Relaxed structures: Al2GaN3

In Al2GaN3, one Al atom in 16 (site 1 of 4) was replaced by Mg or Cd. All runs used one cell of 48 atoms, in which the atoms and the lattice relaxed.

Al2GaN3 (P3m1), relaxed in r2SCAN:
{"group": "P3m1", "cell": {"a": 3.131, "c": 15.167}, "sites": [["Al", "1a", 0, 0, 0.5], ["Al", "1c", "2/3", "1/3", 0.3362], ["Al", "1c", "2/3", "1/3", 0.6636], ["Al", "1c", "2/3", "1/3", 0.9998], ["Ga", "1a", 0, 0, 0.1686], ["Ga", "1a", 0, 0, 0.8324], ["N", "1a", 0, 0, 0.2981], ["N", "1a", 0, 0, 0.625], ["N", "1a", 0, 0, 0.9619], ["N", "1c", "2/3", "1/3", 0.1248], ["N", "1c", "2/3", "1/3", 0.4612], ["N", "1c", "2/3", "1/3", 0.7885]]}

Mg substituting for Al (site 1 of 4) in Al2GaN3 (P3m1), 1 in 16, spin-polarized, relaxed in r2SCAN:
{"group": "P3m1", "cell": {"a": 6.276, "c": 15.236}, "sites": [["Al", "1a", 0, 0, 0.3358], ["Al", "1a", 0, 0, 0.663], ["Al", "1c", "2/3", "1/3", 0.4999], ["Al", "3d", 0.0002, 0.5001, 0.3373], ["Al", "3d", 0.0007, 0.5003, 0.9997], ["Al", "3d", 0.1664, 0.3328, 0.4997], ["Al", "3d", 0.5003, 0.0005, 0.6622], ["Ga", "1c", "2/3", "1/3", 0.1694], ["Ga", "1c", "2/3", "1/3", 0.8321], ["Ga", "3d", 0.1668, 0.3336, 0.1707], ["Ga", "3d", 0.1681, 0.3362, 0.832], ["Mg", "1a", 0, 0, 0.0011], ["N", "1a", 0, 0, 0.1339], ["N", "1a", 0, 0, 0.461], ["N", "1a", 0, 0, 0.7884], ["N", "1c", "2/3", "1/3", 0.2986], ["N", "1c", "2/3", "1/3", 0.6241], ["N", "1c", "2/3", "1/3", 0.9615], ["N", "3d", 0.0002, 0.5001, 0.1251], ["N", "3d", 0.1665, 0.3329, 0.6244], ["N", "3d", 0.1677, 0.3354, 0.2999], ["N", "3d", 0.1764, 0.3528, 0.958], ["N", "3d", 0.5002, 0.0003, 0.4618], ["N", "3d", 0.5007, 0.0014, 0.7865]]}

Mg substituting for Al (site 1 of 4) in Al2GaN3 (P3m1), 1 in 16, spin-polarized, relaxed in PBEsol:
{"group": "P3m1", "cell": {"a": 6.284, "c": 15.249}, "sites": [["Al", "1a", 0, 0, 0.3355], ["Al", "1a", 0, 0, 0.663], ["Al", "1c", "2/3", "1/3", 0.4999], ["Al", "3d", 0.0001, 0.5001, 0.3372], ["Al", "3d", 0.0008, 0.5004, 0.9997], ["Al", "3d", 0.1664, 0.3327, 0.4996], ["Al", "3d", 0.5003, 0.0005, 0.6621], ["Ga", "1c", "2/3", "1/3", 0.1694], ["Ga", "1c", "2/3", "1/3", 0.8322], ["Ga", "3d", 0.1669, 0.3338, 0.1707], ["Ga", "3d", 0.1681, 0.3363, 0.8323], ["Mg", "1a", 0, 0, 0.0012], ["N", "1a", 0, 0, 0.1341], ["N", "1a", 0, 0, 0.4608], ["N", "1a", 0, 0, 0.7885], ["N", "1c", "2/3", "1/3", 0.2985], ["N", "1c", "2/3", "1/3", 0.6241], ["N", "1c", "2/3", "1/3", 0.9613], ["N", "3d", 0.0002, 0.5001, 0.1252], ["N", "3d", 0.1665, 0.3329, 0.6244], ["N", "3d", 0.1677, 0.3355, 0.2997], ["N", "3d", 0.1762, 0.3523, 0.9579], ["N", "3d", 0.5002, 0.0003, 0.4618], ["N", "3d", 0.5007, 0.0014, 0.7867]]}

Cd substituting for Al (site 1 of 4) in Al2GaN3 (P3m1), 1 in 16, spin-polarized, relaxed in r2SCAN:
{"group": "P3m1", "cell": {"a": 6.293, "c": 15.307}, "sites": [["Al", "1a", 0, 0, 0.3356], ["Al", "1a", 0, 0, 0.6625], ["Al", "1c", "2/3", "1/3", 0.5003], ["Al", "3d", 0.1662, 0.3323, 0.4997], ["Al", "3d", 0.5, 0, 0.3388], ["Al", "3d", 0.5005, 0.001, 0.6611], ["Al", "3d", 0.5007, 0.0014, 0], ["Cd", "1a", 0, 0, 0.0059], ["Ga", "1c", "2/3", "1/3", 0.1697], ["Ga", "1c", "2/3", "1/3", 0.8302], ["Ga", "3d", 0.1687, 0.3374, 0.8281], ["Ga", "3d", 0.1692, 0.3385, 0.1734], ["N", "1a", 0, 0, 0.1456], ["N", "1a", 0, 0, 0.4607], ["N", "1a", 0, 0, 0.7877], ["N", "1c", "2/3", "1/3", 0.299], ["N", "1c", "2/3", "1/3", 0.6234], ["N", "1c", "2/3", "1/3", 0.961], ["N", "3d", 0.0006, 0.5003, 0.1249], ["N", "3d", 0.1663, 0.3327, 0.6239], ["N", "3d", 0.1687, 0.3375, 0.3017], ["N", "3d", 0.1841, 0.3681, 0.9541], ["N", "3d", 0.5004, 0.0007, 0.4624], ["N", "3d", 0.5012, 0.0024, 0.7847]]}

Cd substituting for Al (site 1 of 4) in Al2GaN3 (P3m1), 1 in 16, spin-polarized, relaxed in PBEsol (doubtful):
{"group": "P3m1", "cell": {"a": 6.298, "c": 15.316}, "sites": [["Al", "1a", 0, 0, 0.3352], ["Al", "1a", 0, 0, 0.6624], ["Al", "1c", "2/3", "1/3", 0.5001], ["Al", "3d", 0.1661, 0.3323, 0.4995], ["Al", "3d", 0.5001, 0.0001, 0.3385], ["Al", "3d", 0.5005, 0.0009, 0.6611], ["Al", "3d", 0.5006, 0.0011, 0.0002], ["Cd", "1a", 0, 0, 0.0052], ["Ga", "1c", "2/3", "1/3", 0.1698], ["Ga", "1c", "2/3", "1/3", 0.8307], ["Ga", "3d", 0.1687, 0.3374, 0.8289], ["Ga", "3d", 0.1692, 0.3383, 0.1731], ["N", "1a", 0, 0, 0.1448], ["N", "1a", 0, 0, 0.4605], ["N", "1a", 0, 0, 0.7879], ["N", "1c", "2/3", "1/3", 0.2988], ["N", "1c", "2/3", "1/3", 0.6235], ["N", "1c", "2/3", "1/3", 0.9608], ["N", "3d", 0.0005, 0.5003, 0.1252], ["N", "3d", 0.1663, 0.3327, 0.6239], ["N", "3d", 0.1687, 0.3374, 0.3014], ["N", "3d", 0.1831, 0.3663, 0.9543], ["N", "3d", 0.5003, 0.0007, 0.4624], ["N", "3d", 0.5012, 0.0025, 0.785]]}
